Relaxed structures from a DFT study of Al on Ce's site in CeO2 (Fm-3m)

They can include metastable forms and reference structures, such as a clean host or a free molecule. Learned potentials proposed many of the starting structures, and made any amorphous part.

A periodic cell (AlCe38O78, atomic moments summing to 0.9 μB), relaxed in r2SCAN:
117
Lattice="-8.1565 5.4377 8.1565 -8.1565 -8.1565 5.4377 8.1565 5.4377 8.1565" pbc="T T T"
O -1.123 -1.125 1.138
Ce -2.692 0.036 2.69
O -1.372 -1.367 4.016
O 1.36 1.373 4.021
O -4.093 -4.079 4.072
O -4.087 -1.347 4.08
O -1.345 1.345 4.149
O -4.074 1.375 4.074
Ce -5.482 -5.454 5.427
Ce -2.731 -2.719 5.425
Ce -5.437 0.014 5.434
Ce -0.009 0.007 5.44
Ce -2.739 2.724 5.442
Ce 2.702 2.718 5.422
O -6.993 -7.018 6.635
O -6.799 -4.147 6.794
O -4.088 -4.072 6.787
O -6.8 -1.367 6.794
O -4.083 -1.355 6.794
O -1.369 -1.355 6.818
O -6.787 1.41 6.79
O -4.077 1.358 6.807
O -1.363 1.365 6.823
O 1.358 1.368 6.774
O -4.165 4.078 6.79
O -1.416 4.086 6.794
O 1.301 4.09 6.792
O 3.977 4.103 6.793
O -6.995 4.242 7.022
Ce -8.189 -5.461 8.134
Ce -5.449 -2.722 8.147
Ce -0.009 2.736 8.148
Ce -8.157 0.007 8.155
Ce -2.728 0.007 8.163
Ce -5.465 2.738 8.167
Al -7.896 5.221 8.377
O -9.529 -4.074 9.51
O -6.803 -4.066 9.513
O -4.076 -4.089 9.507
O -6.804 -1.36 9.515
O -4.1 -1.377 9.504
O -9.527 -1.324 9.518
O -6.79 1.34 9.52
O -9.516 1.445 9.521
O -4.073 1.354 9.533
O -1.354 1.383 9.513
O 1.366 1.371 9.508
O -4.049 4.078 9.51
O -1.34 4.092 9.513
O 1.401 4.089 9.513
O 4.169 4.091 9.514
O -1.377 -1.338 9.633
O -6.74 4.032 9.562
Ce -2.728 -2.79 10.839
Ce -8.16 -2.716 10.865
Ce -10.881 0.026 10.873
Ce -5.416 0.001 10.877
Ce 0.045 0.032 10.851
Ce -8.145 2.744 10.852
Ce -2.719 2.712 10.88
Ce 2.741 2.743 10.873
Ce -5.46 5.427 10.863
Ce -0.001 5.45 10.874
O -12.22 -1.361 12.244
O -9.484 -1.356 12.231
O -3.856 -1.351 12.231
O -6.715 -1.35 12.228
O -1.372 1.234 12.225
O -9.528 1.357 12.225
O -6.802 1.369 12.238
O 1.353 1.426 12.229
O -1.364 4.036 12.231
O -6.811 4.09 12.248
O -4.086 4.073 12.23
O 1.356 4.112 12.232
O -4.082 6.792 12.227
O -1.366 6.794 12.24
O 1.357 6.811 12.23
O -4.096 1.37 12.257
O -0.735 -1.767 12.643
Ce -10.89 -2.714 13.589
Ce -5.43 -2.711 13.595
Ce -8.165 0.011 13.587
Ce -5.447 2.73 13.595
Ce -0.001 2.728 13.59
Ce -2.723 5.443 13.59
Ce -0.031 8.181 13.624
Ce -2.729 0.039 13.676
O -1.581 9.335 14.736
O -6.855 -1.352 14.947
O -4.18 -1.353 14.944
O -9.519 1.366 14.912
O -1.35 1.449 14.943
O -6.803 4.087 14.938
O -4.067 6.816 14.939
O -9.57 -1.355 14.951
O -12.319 -1.349 14.951
O -6.804 1.369 14.985
O -4.075 1.367 14.973
O -4.082 4.091 14.957
O -1.361 4.096 14.951
O -1.337 6.75 14.975
O -1.582 -1.141 15.151
Ce -10.893 -0.007 16.291
Ce -5.459 0.005 16.334
Ce -8.162 2.728 16.311
Ce -2.727 2.742 16.329
Ce -5.427 5.456 16.305
Ce -2.692 8.194 16.281
O -9.511 1.373 17.578
O -6.812 4.086 17.619
O -4.097 1.38 17.681
O -4.093 4.097 17.686
O -4.077 6.812 17.665
O -6.806 1.367 17.752
Ce -5.479 2.737 19.052
O -6.729 4.219 20.261

A periodic cell (AlCe38O78, charge +2, atomic moments summing to 0.9 μB), relaxed in r2SCAN:
117
Lattice="-8.1565 5.4377 8.1565 -8.1565 -8.1565 5.4377 8.1565 5.4377 8.1565" pbc="T T T"
Ce -2.686 0.027 2.681
O 1.359 1.343 3.814
O -1.339 -1.349 4.034
O -4.043 -4.045 4.081
O -4.066 -1.345 4.067
O -4.069 1.363 4.069
O -1.36 1.37 4.134
Ce -5.321 -5.289 5.42
Ce -2.686 -2.677 5.435
Ce -5.43 -0.018 5.42
Ce 0 0 5.425
Ce 2.726 2.727 5.415
Ce -2.726 2.703 5.452
O -7.399 -7.237 5.612
O 1.358 1.358 6.685
O -6.775 -4.244 6.798
O -4.044 -4.042 6.79
O -6.795 -1.428 6.803
O -4.077 -1.352 6.799
O -1.347 -1.351 6.751
O -6.79 1.323 6.799
O -4.08 1.359 6.793
O -1.356 1.358 6.813
O -4.102 4.075 6.803
O -1.379 4.09 6.806
O 1.368 4.075 6.794
O 4.113 4.063 6.778
O -6.863 4.05 6.906
Ce -2.733 -0.008 8.143
Ce -0.007 2.735 8.13
Ce 2.715 5.434 8.149
Ce -8.27 -5.372 8.198
Ce -5.438 -2.715 8.185
Ce -8.155 -0.004 8.164
Ce -5.423 2.68 8.167
Al -8.134 4.575 8.179
Ce -2.751 5.44 8.159
O -1.346 -1.353 9.44
O 1.327 1.368 9.447
O -9.399 4.091 9.432
O -9.547 -4.069 9.52
O -6.831 -4.063 9.533
O -4.096 -4.09 9.504
O -4.075 -1.366 9.527
O -9.516 -1.349 9.521
O -6.795 -1.349 9.52
O -9.531 1.362 9.533
O -6.803 1.382 9.529
O -4.086 1.355 9.514
O -1.383 1.369 9.521
O -6.849 4.133 9.484
O -4.083 4.071 9.536
O -1.369 4.09 9.507
O 1.365 4.078 9.512
O 4.117 4.065 9.509
Ce -0.099 0.056 10.829
Ce -8.166 -2.704 10.893
Ce -2.687 -2.683 10.915
Ce -10.877 -0.002 10.86
Ce -5.435 -0.007 10.891
Ce -8.153 2.695 10.906
Ce -2.716 2.721 10.887
Ce 2.72 2.736 10.851
Ce -5.386 5.344 10.941
Ce -0.015 5.434 10.874
O -1.482 -1.187 12.079
O -9.575 -1.36 12.245
O -6.838 -1.363 12.242
O -12.339 -1.341 12.22
O -4.068 1.349 12.24
O 1.398 1.312 12.196
O -1.334 1.433 12.237
O -4.073 4.064 12.246
O -1.355 4.104 12.241
O 1.362 4.054 12.228
O -1.358 6.811 12.234
O 1.36 6.776 12.233
O -4.126 -1.38 12.25
O -6.792 1.345 12.26
O -9.504 1.362 12.252
O -6.77 4.054 12.276
O -4.071 6.772 12.255
O 1.227 -1.403 12.564
Ce -8.175 0 13.611
Ce -2.696 -0.016 13.588
Ce -5.431 2.684 13.632
Ce 0.003 2.724 13.587
Ce -2.708 5.446 13.615
Ce 0 8.139 13.589
O -4.099 -1.381 14.949
O -9.614 -1.358 14.958
O -6.838 -1.364 14.953
O -12.442 -1.345 14.966
O -4.078 1.348 14.97
O -9.505 1.366 14.99
O -6.799 1.353 14.979
O -1.353 1.432 14.956
O -6.801 4.075 15.034
O -4.082 4.077 14.959
O -1.351 4.116 14.956
O -4.091 6.795 14.966
O -1.362 6.832 14.959
O -1.401 -1.24 15.057
O -1.244 9.585 15.057
Ce -10.882 0.011 16.342
Ce -5.437 -0.028 16.309
Ce -8.161 2.71 16.335
Ce -2.732 2.741 16.305
Ce -5.443 5.438 16.322
Ce -2.735 8.157 16.309
O -6.786 1.342 17.708
O -9.525 1.356 17.719
O -4.098 1.357 17.693
O -4.081 4.055 17.666
O -4.101 6.78 17.679
O -6.789 4.072 17.86
Ce -5.414 2.643 19.003

A periodic cell (AlCe19O40, charge -1), relaxed in r2SCAN:
60
Lattice="-2.7188 5.4377 8.1565 8.1565 5.4377 2.7188 -8.1565 5.4377 -2.7188" pbc="T T T"
O -4.071 6.771 -1.354
O -4.135 4.057 -1.333
O -6.726 6.91 -1.24
Ce -2.708 2.701 0.029
Ce -5.495 5.472 -0.013
Ce -0.03 5.465 0.023
Ce -2.773 8.15 0.011
Al -0.025 9.982 0.024
O -4.125 6.804 1.348
O -1.287 9.566 1.285
O 1.236 9.566 1.283
O -4.101 4.077 1.403
O -1.367 4.135 1.386
O 1.337 4.14 1.363
O 4.084 4.061 1.379
O -6.827 6.783 1.428
O -1.408 6.84 1.372
O 1.325 6.843 1.405
O 4.02 6.767 1.398
O -4.061 9.515 1.385
Ce -0.014 2.7 2.709
Ce -2.75 5.437 2.728
Ce 2.683 5.433 2.748
Ce -5.459 8.161 2.739
Ce -2.705 10.909 2.709
Ce -0.042 8.151 2.772
O -1.382 4.062 4.127
O 1.356 4.081 4.098
O -4.095 6.784 4.053
O -1.402 6.772 4.071
O 1.3 6.802 4.122
O 4.006 6.786 4.095
O -6.86 9.513 4.094
O -4.123 9.519 4.104
O -1.39 9.496 4.076
O 1.339 9.51 4.058
O -4.073 12.242 4.078
O -1.368 12.208 4.134
O 6.674 6.908 4.193
O -9.64 9.563 4.2
Ce -2.728 13.591 5.428
Ce -0.064 5.468 5.494
Ce -2.759 8.137 5.497
Ce 2.688 8.162 5.463
Ce -5.453 10.869 5.457
Ce -0.016 10.874 5.469
O -4.197 6.906 6.722
O -1.288 6.907 6.728
O 1.378 6.782 6.828
O 1.331 9.522 6.801
O -4.106 9.575 6.837
O -1.403 9.574 6.816
O -4.091 12.28 6.792
O -1.361 12.274 6.829
O 4.049 9.51 6.858
O 1.361 12.241 6.851
Ce -0.057 8.141 8.169
Ce 2.732 10.909 8.215
Ce 0.009 13.589 8.186
O 4.152 9.566 9.636

A periodic cell (AlCe19O40, charge +1), relaxed in r2SCAN:
60
Lattice="-2.7188 5.4377 8.1565 8.1565 5.4377 2.7188 -8.1565 5.4377 -2.7188" pbc="T T T"
O -4.137 4.088 -1.336
O -6.979 6.827 -1.347
O -4.238 6.811 -1.346
Ce -2.772 2.789 -0.078
Ce -5.478 5.423 0.016
Ce -0.013 5.437 0.021
Ce -2.718 8.201 0.063
O -0.192 0.995 1
O 1.224 9.63 1.119
O -1.373 3.928 1.377
O -4.12 4.102 1.378
O 1.397 4.109 1.399
O -1.366 6.709 1.363
O -6.808 6.807 1.371
O -4.086 6.804 1.372
O 1.319 6.841 1.355
O 3.991 6.806 1.384
O -4.176 9.533 1.384
O -1.552 9.386 1.561
Ce -2.734 5.44 2.731
Ce 2.735 5.462 2.731
Ce -5.455 8.145 2.749
Ce -0.039 8.184 2.694
Ce 0.004 2.81 2.812
Ce -2.772 10.763 2.821
O -9.458 9.434 4.016
O 1.345 9.522 4.006
O -1.395 12.269 3.956
O -1.39 4.122 4.083
O 1.314 4.096 4.109
O -4.057 6.747 4.078
O -1.328 6.835 4.11
O 1.464 6.819 4.083
O 4.343 6.805 4.099
O -4.086 9.466 4.121
O -6.782 9.555 4.102
O -4.134 12.189 4.1
O -1.361 9.535 4.19
Al -10.508 10.553 5.125
Ce -0.001 5.457 5.447
Ce -0.006 10.868 5.44
Ce -2.744 8.107 5.503
Ce 2.733 8.163 5.451
Ce -5.485 10.913 5.456
Ce -2.738 13.603 5.451
O -4.262 7.001 6.717
O 1.31 6.849 6.801
O 1.341 9.533 6.768
O -4.103 9.652 6.823
O -1.403 12.168 6.757
O 1.352 12.248 6.815
O -4.155 12.367 6.804
O -1.488 6.54 6.908
O -1.374 9.424 6.853
O 4.053 9.477 6.873
Ce -0.004 8.187 8.134
Ce -0.03 13.589 8.141
Ce 2.747 10.915 8.222
O 1.453 9.523 9.516
O 4.339 9.757 9.737

A periodic cell (AlCe19O40, charge +3), relaxed in r2SCAN:
60
Lattice="-2.7188 5.4377 8.1565 8.1565 5.4377 2.7188 -8.1565 5.4377 -2.7188" pbc="T T T"
O -7.113 6.685 -1.521
O -4.17 4.076 -1.371
O -4.202 6.822 -1.388
Ce -5.458 5.52 -0.072
Ce -2.755 2.773 -0.006
Ce -2.722 8.151 -0.005
O 1.232 9.439 0.89
O -1.316 9.893 1.237
O 1.47 4.038 1.3
O -4.06 6.801 1.323
O 1.398 6.782 1.315
O -6.766 6.864 1.271
O -1.355 6.937 1.276
O -4.065 9.478 1.3
O -4.08 4.106 1.379
O -1.307 4.227 1.375
Ce -0.065 8.175 2.647
Ce 0.024 2.789 2.688
Ce -2.726 5.449 2.705
Ce 2.746 5.442 2.655
Ce -5.445 8.175 2.665
Ce -2.771 10.855 2.663
Al 7.696 5.931 3.139
O 1.341 9.564 3.811
O -1.371 6.772 3.936
O 1.396 4.161 4.016
O 4.004 6.796 3.985
O 1.318 6.872 4.018
O -1.398 9.446 4.015
O -7.005 9.483 4.021
O -4.078 12.196 3.971
O -1.326 12.157 4.019
O -4.066 6.793 4.11
O -4.179 9.498 4.05
O -1.341 4.04 4.211
O 6.656 7.017 4.151
Ce -2.712 13.411 5.227
Ce 0.058 5.561 5.322
Ce 0.007 10.85 5.341
Ce -2.704 8.129 5.44
Ce 2.703 8.17 5.361
Ce -5.494 10.847 5.393
O -1.197 6.921 6.578
O 1.325 9.504 6.655
O -1.404 9.591 6.747
O -4.156 12.232 6.692
O 1.416 12.184 6.725
O -1.308 12.31 6.708
O 1.429 6.784 6.754
O -4.122 9.462 6.777
O 4.063 9.49 6.883
O -3.94 6.548 7.033
O -3.018 14.605 7.192
O -2.009 15.448 7.766
Ce -0.024 8.14 8.036
Ce -2.708 10.903 8.104
Ce 2.752 10.913 8.084
Ce 0.118 13.446 8.099
O 1.638 9.514 9.438
O 1.432 12.239 9.424

A periodic cell (AlCe38O78, charge +3), relaxed in r2SCAN:
117
Lattice="-8.1565 5.4377 8.1565 -8.1565 -8.1565 5.4377 8.1565 5.4377 8.1565" pbc="T T T"
O -1.319 -0.989 1.327
Ce -2.76 0.035 2.766
O 1.392 1.394 4.039
O -4.101 -4.092 4.072
O -4.091 -1.358 4.103
O -1.374 -1.378 4.085
O -4.087 1.398 4.097
O -1.354 1.375 4.139
Ce -5.49 -5.457 5.394
Ce -5.422 -0.037 5.428
Ce -0.003 0.023 5.421
Ce -2.707 2.739 5.431
Ce 2.741 2.736 5.429
Ce -2.735 -2.731 5.463
O -7.115 -6.916 6.683
O -6.785 -4.107 6.809
O -4.074 -4.097 6.793
O -4.065 -1.381 6.807
O -1.338 -1.369 6.836
O -6.796 -1.333 6.801
O -4.008 1.314 6.802
O -6.731 1.423 6.755
O -1.328 1.358 6.807
O 1.362 1.374 6.771
O -4.249 4.049 6.774
O -1.399 4.085 6.796
O 1.435 4.094 6.804
O 4.323 4.104 6.816
O -7.45 4.554 7.841
Ce -8.14 0.028 8.148
Ce -8.162 -5.372 8.192
Ce -5.434 -2.714 8.156
Ce -2.657 -0.021 8.162
Ce -5.288 2.563 8.16
Ce 0.004 2.702 8.153
O -6.905 3.987 9.106
O -4.085 -4.053 9.52
O -9.506 -4.036 9.524
O -6.791 -4.044 9.538
O -4.051 -1.365 9.531
O -9.492 -1.284 9.508
O -6.791 -1.329 9.51
O -4.031 1.324 9.512
O 1.394 1.342 9.516
O -6.757 1.372 9.548
O -1.317 1.351 9.519
O -9.493 1.476 9.524
O -4.137 4.043 9.526
O -1.384 4.067 9.498
O 1.357 4.067 9.506
O 4.09 4.068 9.534
O -1.336 -1.369 9.602
Ce -0.009 5.386 10.821
Ce -8.143 -2.687 10.882
Ce -2.732 -2.641 10.864
Ce -10.857 0.018 10.893
Ce -5.453 0.002 10.894
Ce 0.054 -0.022 10.903
Ce -8.209 2.726 10.905
Ce -2.706 2.708 10.887
Ce 2.718 2.711 10.879
Ce -5.452 5.493 10.851
O -6.813 4.098 12.023
O -12.15 -1.371 12.23
O -9.482 -1.357 12.234
O -6.774 -1.345 12.239
O -4.051 -1.323 12.222
O -1.381 1.26 12.227
O -4.11 1.398 12.228
O 1.331 1.372 12.248
O -1.372 4.025 12.227
O -4.1 4.117 12.23
O 1.355 4.064 12.229
O -1.364 6.741 12.171
O 1.363 6.743 12.174
O -4.085 6.818 12.214
O -9.53 1.363 12.252
O -6.84 1.389 12.271
O -1.253 -1.636 12.536
Ce 0.007 7.983 13.428
Ce -10.894 -2.72 13.587
Ce -5.429 -2.7 13.612
Ce -8.162 -0.011 13.616
Ce -2.759 0.048 13.611
Ce -5.443 2.738 13.574
Ce -0.002 2.729 13.595
Ce -2.742 5.438 13.586
Al -0.473 -2.242 14.082
O -6.801 4.087 14.842
O -12.353 -1.367 14.945
O -9.589 -1.368 14.926
O -6.835 -1.366 14.93
O -4.084 1.378 14.937
O -1.356 1.462 14.947
O -4.077 4.097 14.942
O -1.397 6.861 14.903
O -4.15 -1.353 14.958
O -9.512 1.356 15.019
O -6.797 1.368 15.037
O -1.343 4.155 14.951
O -4.086 6.838 14.96
O -1.515 -1.153 15.1
O -0.281 9.126 15.433
Ce -10.91 0.011 16.308
Ce -5.425 0.016 16.31
Ce -8.145 2.712 16.329
Ce -2.694 2.762 16.294
Ce -5.431 5.472 16.268
Ce -2.71 8.173 16.379
O -6.782 4.059 17.549
O -4.048 1.412 17.641
O -4.061 4.13 17.665
O -4.029 6.829 17.655
O -9.534 1.326 17.82
O -6.775 1.328 17.857
Ce -5.355 2.83 18.95
O -6.626 4.165 20.197

A periodic cell (AlCe19O40, charge +3), relaxed in r2SCAN:
60
Lattice="-2.7188 5.4377 8.1565 8.1565 5.4377 2.7188 -8.1565 5.4377 -2.7188" pbc="T T T"
O -6.925 6.643 -1.641
O -4.341 4.054 -1.336
O -4.137 6.788 -1.329
Ce -0.023 5.439 0.013
Ce -5.45 5.467 0.027
Ce -2.794 8.071 -0.045
Ce -2.716 2.667 0.053
O -0.615 10.106 0.758
O -6.817 6.765 1.279
O 0.489 9.57 1.275
O -4.072 4.062 1.407
O -1.363 4.092 1.384
O 1.346 4.064 1.352
O -4.119 6.75 1.377
O -1.381 6.897 1.391
O 1.408 6.858 1.408
O -3.869 9.49 1.37
Ce -0.014 2.678 2.698
Ce 2.754 5.393 2.728
Ce -5.429 8.133 2.723
Ce -2.75 5.393 2.752
Ce -2.799 10.952 2.817
Ce -0.038 7.923 2.92
O -1.402 9.447 3.937
O 1.358 9.464 3.954
O -1.326 3.994 4.141
O 1.456 4.024 4.065
O -1.413 6.68 4.112
O 1.337 6.711 4.148
O -4.117 6.823 4.131
O 4.013 6.784 4.095
O -6.839 9.438 4.08
O -4.143 9.557 4.101
O -4.088 12.277 4.118
O 6.682 6.794 4.214
O -1.376 12.194 4.158
O -9.626 9.818 4.263
Ce -2.77 8.178 5.436
Ce -5.495 10.85 5.45
Ce -0.016 10.867 5.412
Ce 0.01 5.369 5.481
Ce 2.716 8.151 5.468
Ce -2.725 13.619 5.508
O -1.266 6.945 6.683
O 1.339 9.491 6.741
O -1.43 9.614 6.749
O 1.383 6.754 6.839
O -4.205 9.434 6.817
O -4.109 12.149 6.819
O 1.341 12.187 6.777
O -1.373 12.33 6.836
O -3.813 6.654 6.94
O 4.079 9.536 6.88
Al -2.337 5.891 7.732
Ce -0.014 8.177 8.123
Ce 0.035 13.525 8.107
Ce 2.756 10.859 8.209
O 1.336 9.502 9.494
O 1.468 12.22 9.508
O 4.007 9.404 9.622

A periodic cell (AlCe38O78, charge +2, atomic moments summing to 0.9 μB), relaxed in r2SCAN:
117
Lattice="-8.1565 5.4377 8.1565 -8.1565 -8.1565 5.4377 8.1565 5.4377 8.1565" pbc="T T T"
Al -0.42 -0.43 0.435
O -1.494 -1.505 1.484
Ce -2.747 -0.02 2.739
O 1.366 1.352 3.871
O -4.013 -4.024 4.07
O -4.077 -1.356 4.082
O -1.329 -1.34 4.122
O -4.08 1.347 4.088
O -1.359 1.382 4.057
O -7.249 -7.267 5.163
Ce -5.254 -5.262 5.428
Ce -5.44 -0.01 5.438
Ce 0.007 -0.006 5.438
Ce -2.705 2.7 5.449
Ce 2.745 2.723 5.422
Ce -2.661 -2.671 5.46
O -6.794 -6.796 6.342
O 1.359 1.353 6.703
O -6.627 4.01 6.658
O -6.755 -4.144 6.815
O -4.019 -4.03 6.8
O -6.795 -1.399 6.8
O -4.072 -1.339 6.81
O -1.336 -1.348 6.788
O -6.817 1.332 6.824
O -4.103 1.378 6.794
O -1.36 1.357 6.783
O -3.992 4.093 6.809
O -1.319 4.088 6.795
O 1.406 4.07 6.796
O 4.151 4.052 6.779
Ce -2.746 0.01 8.148
Ce -5.481 2.735 8.133
Ce -0.004 2.741 8.126
Ce -8.21 -5.424 8.182
Ce -5.428 -2.71 8.189
Ce -8.155 -0.012 8.167
Ce 2.718 5.425 8.156
O 1.333 1.372 9.449
O -7.095 4.208 9.442
O -9.505 -4.092 9.498
O -6.811 -4.085 9.527
O -4.073 -4.085 9.512
O -9.506 -1.389 9.516
O -4.072 -1.356 9.539
O -6.788 -1.347 9.519
O -1.357 -1.345 9.452
O -9.52 1.289 9.526
O -6.796 1.401 9.533
O -4.09 1.375 9.51
O -1.383 1.379 9.508
O -4.188 4.092 9.526
O -1.421 4.093 9.508
O 1.315 4.079 9.515
O 4.01 4.058 9.508
Ce -0.098 0.069 10.808
Ce 2.707 2.723 10.847
Ce -8.149 -2.718 10.883
Ce -2.67 -2.685 10.928
Ce -10.864 -0.019 10.855
Ce -5.431 0.008 10.878
Ce -8.159 2.681 10.905
Ce -2.735 2.728 10.877
Ce -5.42 5.372 10.907
Ce -0.015 5.437 10.889
O -1.405 -1.197 12.093
O -9.577 -1.361 12.241
O -6.82 -1.37 12.244
O -12.379 -1.327 12.223
O 1.4 1.208 12.205
O -6.775 1.34 12.249
O -4.053 1.337 12.234
O -1.341 1.438 12.233
O 1.357 4.01 12.234
O -4.074 4.072 12.223
O -1.353 4.105 12.243
O -1.353 6.816 12.243
O -4.087 -1.383 12.258
O -9.491 1.357 12.267
O -6.758 4.06 12.253
O -4.075 6.771 12.255
O 1.361 6.772 12.255
Ce -10.89 -2.708 13.604
Ce -2.686 -0.051 13.561
Ce -8.152 -0.002 13.613
Ce -5.417 2.685 13.618
Ce 0.014 2.701 13.591
Ce -2.705 5.441 13.604
Ce 0.041 8.186 13.646
O -1.228 -1.664 14.863
O -4.055 1.346 14.948
O -6.782 1.352 14.94
O -1.343 4.046 14.949
O -4.069 4.069 14.946
O -9.54 -1.355 14.963
O -6.79 -1.369 14.962
O -4.034 -1.368 14.961
O -12.291 -1.326 14.984
O -1.338 1.26 14.952
O -9.484 1.367 15.026
O -6.788 4.073 15.04
O -4.095 6.777 14.968
O -1.372 6.835 14.957
O -1.183 9.674 15.259
Ce -5.431 -0.03 16.297
Ce -8.147 2.712 16.346
Ce -2.712 2.708 16.294
Ce -5.432 5.426 16.32
Ce -2.74 8.127 16.323
Ce -10.854 0 16.36
O -6.779 1.345 17.611
O -4.056 4.037 17.642
O -4.061 1.329 17.671
O -4.099 6.764 17.683
O -9.502 1.368 17.804
O -6.793 4.071 17.915
Ce -5.365 2.613 18.976

A periodic cell (AlCe19O40, charge +3), relaxed in HSE06:
60
Lattice="-2.7188 5.4377 8.1565 8.1565 5.4377 2.7188 -8.1565 5.4377 -2.7188" pbc="T T T"
O -4.302 6.821 -1.352
O -4.05 4.089 -1.336
Ce -2.693 2.756 -0.097
Ce 0.006 5.455 0.028
Ce -2.724 8.151 0.042
Al 0.029 9.929 0.036
Ce -5.362 5.35 0.081
O 0.386 0.914 0.404
O -0.737 1.553 0.988
O -6.779 6.825 1.141
O 1.343 6.713 1.348
O 1.308 9.437 1.329
O -1.273 9.538 1.304
O 1.429 3.962 1.407
O -4.098 4.071 1.374
O -1.366 4.113 1.429
O -4.059 6.751 1.353
O 4.002 6.82 1.361
O -4.061 9.481 1.381
O -1.352 6.824 1.488
Ce 2.781 5.471 2.723
Ce -5.414 8.144 2.708
Ce -0.005 2.887 2.847
Ce -2.703 5.456 2.751
Ce 0.033 8.131 2.785
Ce -2.736 10.804 2.759
O -4.021 6.817 3.994
O -1.377 9.527 4.045
O -1.395 12.256 3.951
O 1.362 4.126 4.143
O 1.516 6.812 4.069
O 4.355 6.776 4.084
O -6.795 9.535 4.107
O -4.087 9.528 4.098
O 1.361 9.52 4.1
O -4.154 12.228 4.111
O -1.32 4.092 4.155
O -9.546 9.567 4.196
O -1.272 6.821 4.366
Ce -2.797 8.225 5.446
Ce -0.01 10.893 5.395
Ce -2.751 13.593 5.444
Ce 0.059 5.399 5.488
Ce 2.763 8.162 5.456
Ce -5.482 10.916 5.458
O -4.295 7.018 6.557
O -1.388 12.271 6.75
O 1.374 12.26 6.711
O 1.246 6.84 6.79
O 4.122 9.518 6.838
O -4.043 9.619 6.827
O -1.277 9.576 6.758
O 1.426 9.561 6.792
O -4.174 12.271 6.854
O -1.752 7.057 7.488
Ce 0.161 8.364 8.145
Ce 0.017 13.568 8.143
Ce 2.789 10.937 8.154
O 1.471 9.57 9.522
O 4.216 9.519 9.619

A periodic cell (AlCe19O40, charge +2, net moment 1 μB), relaxed in HSE06:
60
Lattice="-2.7188 5.4377 8.1565 8.1565 5.4377 2.7188 -8.1565 5.4377 -2.7188" pbc="T T T"
O -4.281 6.815 -1.352
O -4.048 4.08 -1.333
Ce -2.658 2.715 0
Ce 0.011 5.454 0.021
Al 0.056 9.978 0.04
Ce -5.351 5.339 0.077
Ce -2.713 8.176 0.052
O -6.798 6.779 1.078
O -1.236 9.537 1.285
O 1.33 9.494 1.342
O 1.419 3.932 1.366
O -4.062 4.08 1.402
O -1.33 4.173 1.373
O 1.368 6.74 1.39
O -4.064 6.774 1.365
O -4.033 9.509 1.369
O -1.356 6.848 1.473
Ce 2.749 5.465 2.736
Ce -5.422 8.171 2.686
Ce -2.675 10.944 2.686
Ce -0.111 2.784 2.766
Ce -2.705 5.477 2.759
Ce 0.013 8.141 2.788
O -4.048 6.845 4.013
O -1.375 9.563 4.016
O -1.331 4.095 4.111
O 1.359 4.089 4.118
O 1.388 6.767 4.093
O 4.076 6.791 4.06
O -4.114 9.549 4.086
O 1.379 9.486 4.117
O -6.809 9.556 4.091
O -4.103 12.263 4.088
O 6.724 6.965 4.235
O -9.553 9.469 4.189
O -1.363 12.265 4.163
O -1.326 6.826 4.3
Ce 0.066 5.388 5.425
Ce -2.822 8.288 5.379
Ce -5.473 10.913 5.449
Ce -0.009 10.894 5.416
Ce 2.747 8.154 5.459
Ce -2.74 13.602 5.47
O -4.178 7.029 6.639
O 1.373 12.287 6.687
O 1.293 6.853 6.79
O -1.303 9.489 6.754
O 1.417 9.588 6.823
O -4.047 9.652 6.8
O -1.374 12.201 6.839
O -4.162 12.314 6.838
O 4.116 9.551 6.863
O -1.444 6.755 7.199
Ce 0.182 8.369 8.149
Ce 2.827 10.966 8.196
Ce 0.039 13.561 8.158
O -1.934 6.339 8.336
O 1.475 9.557 9.525
O 1.341 12.232 9.495
O 4.222 9.591 9.626

A periodic cell (AlCe19O40, charge +1), relaxed in HSE06:
60
Lattice="-2.7188 5.4377 8.1565 8.1565 5.4377 2.7188 -8.1565 5.4377 -2.7188" pbc="T T T"
O -4.045 4.056 -1.326
O -4.273 6.79 -1.346
Ce -2.664 2.705 0.011
Ce 0.01 5.453 0.027
Ce -2.693 8.208 0.039
Ce -5.35 5.341 0.066
O -6.793 6.782 1.064
O -1.206 9.612 1.28
O 1.405 3.912 1.382
O -4.06 4.077 1.403
O -1.335 4.203 1.395
O 1.35 6.725 1.403
O -4.062 6.784 1.376
O -1.364 6.886 1.438
O -4.023 9.51 1.379
O 1.347 9.491 1.352
Ce 2.734 5.446 2.734
Ce -5.419 8.17 2.698
Ce -2.662 10.943 2.704
Ce -0.111 2.795 2.782
Ce -2.711 5.496 2.763
Ce 0.01 8.158 2.77
O -4.058 6.828 4.03
O -1.362 9.554 4.036
O -1.351 4.097 4.132
O 1.365 4.09 4.13
O 1.372 6.781 4.111
O 4.057 6.782 4.059
O -6.805 9.533 4.104
O -4.113 9.533 4.097
O 1.385 9.496 4.119
O -4.072 12.249 4.088
O -1.336 6.822 4.212
O -9.528 9.478 4.185
O -1.347 12.266 4.197
O 6.685 7.004 4.286
Ce -2.799 8.227 5.437
Ce -0.009 10.88 5.43
Ce 0.038 5.411 5.468
Ce 2.744 8.146 5.463
Ce -5.456 10.889 5.454
Ce -2.739 13.613 5.492
O -4.23 7.017 6.648
O 1.371 12.257 6.695
O 1.358 6.817 6.808
O -1.327 9.527 6.776
O 1.371 9.531 6.82
O -4.046 9.638 6.818
O -4.158 12.315 6.827
O -1.41 6.789 6.91
O 4.089 9.536 6.866
O -1.376 12.219 6.859
Ce 0.08 8.249 8.128
O -1.821 6.415 8.237
Ce 2.791 10.929 8.2
Ce 0.025 13.561 8.169
Al -2.594 15.567 8.19
O 1.461 9.521 9.521
O 1.31 12.209 9.497
O 4.249 9.623 9.63
